Relaxed structures: CrGa2Sb2

In CrGa2Sb2, every Sb atom was replaced by As or Bi. Each began in the structure of CrGa2Sb2, and the atoms and the lattice relaxed within its symmetry.

CrGa2Sb2 (Ibam), spin-polarized, relaxed in PBEsol (VASP):
{"group": "Ibam", "cell": {"a": 5.911, "b": 11.661, "c": 5.826}, "sites": [["Cr", "4a", 0, 0, 0.25], ["Ga", "8j", 0.2328, 0.3729, 0.5], ["Sb", "8j", 0.2279, 0.3634, 0]]}

CrGa2As2 (Ibam), held on the lattice of CrGa2Sb2, spin-polarized, relaxed in PBEsol (VASP):
{"group": "Ibam", "cell": {"a": 5.912, "b": 11.662, "c": 5.826}, "sites": [["As", "8j", 0.2497, 0.3686, 0], ["Cr", "4a", 0, 0, 0.25], ["Ga", "8j", 0.2049, 0.3631, 0.5]]}
